Relaxed structures: GaSiO3

In GaSiO3, a fraction x of the Ga atoms was replaced by Al. Every composition used one cell of 10 atoms with 2 of these sites, and the atoms and the lattice relaxed.

GaSiO3 (P-31m), relaxed in r2SCAN+D3(BJ)-ATM (our DFT code):
{"group": "P-31m", "cell": {"a": 4.649, "c": 6.064}, "sites": [["Ga", "2e", 0, 0, 0.3039], ["O", "6k", 0, 0.3649, 0.1605], ["Si", "2c", "1/3", "2/3", 0]]}

GaSiO3 (P-31m), relaxed in rMS-RPBEl (VASP):
{"group": "P-31m", "cell": {"a": 4.703, "c": 6.123}, "sites": [["Ga", "2e", 0, 0, 0.3042], ["O", "6k", 0, 0.3654, 0.1606], ["Si", "2c", "1/3", "2/3", 0]]}

AlGaSi2O6 (P31m), relaxed in r2SCAN (our DFT code):
{"group": "P31m", "cell": {"a": 4.632, "c": 6.111}, "sites": [["Al", "1a", 0, 0, 0.2819], ["Ga", "1a", 0, 0, 0.6856], ["O", "3c", 0, 0.3578, 0.1646], ["O", "3c", 0, 0.6361, 0.8457], ["Si", "2b", "1/3", "2/3", 0.0007]]}

AlGaSi2O6 (P31m), relaxed in r2SCAN+D3(BJ)-ATM (our DFT code):
{"group": "P31m", "cell": {"a": 4.625, "c": 6.092}, "sites": [["Al", "1a", 0, 0, 0.2824], ["Ga", "1a", 0, 0, 0.6852], ["O", "3c", 0, 0.358, 0.1651], ["O", "3c", 0, 0.6361, 0.8452], ["Si", "2b", "1/3", "2/3", 0.0007]]}

AlGaSi2O6 (P31m), relaxed in rMS-RPBEl (VASP):
{"group": "P31m", "cell": {"a": 4.68, "c": 6.158}, "sites": [["Al", "1a", 0, 0, 0.2814], ["Ga", "1a", 0, 0, 0.6876], ["O", "3c", 0, 0.3579, 0.1646], ["O", "3c", 0, 0.6342, 0.8452], ["Si", "2b", "1/3", "2/3", 0.0007]]}

AlSiO3 (P-31m), relaxed in r2SCAN (our DFT code):
{"group": "P-31m", "cell": {"a": 4.601, "c": 6.158}, "sites": [["Al", "2e", 0, 0, 0.2925], ["O", "6k", 0, 0.357, 0.1584], ["Si", "2c", "1/3", "2/3", 0]]}

AlSiO3 (P-31m), relaxed in r2SCAN+D3(BJ)-ATM (our DFT code):
{"group": "P-31m", "cell": {"a": 4.594, "c": 6.138}, "sites": [["Al", "2e", 0, 0, 0.2929], ["O", "6k", 0, 0.3571, 0.1589], ["Si", "2c", "1/3", "2/3", 0]]}

AlSiO3 (P-31m), relaxed in rMS-RPBEl (VASP):
{"group": "P-31m", "cell": {"a": 4.647, "c": 6.194}, "sites": [["Al", "2e", 0, 0, 0.292], ["O", "6k", 0, 0.3577, 0.159], ["Si", "2c", "1/3", "2/3", 0]]}
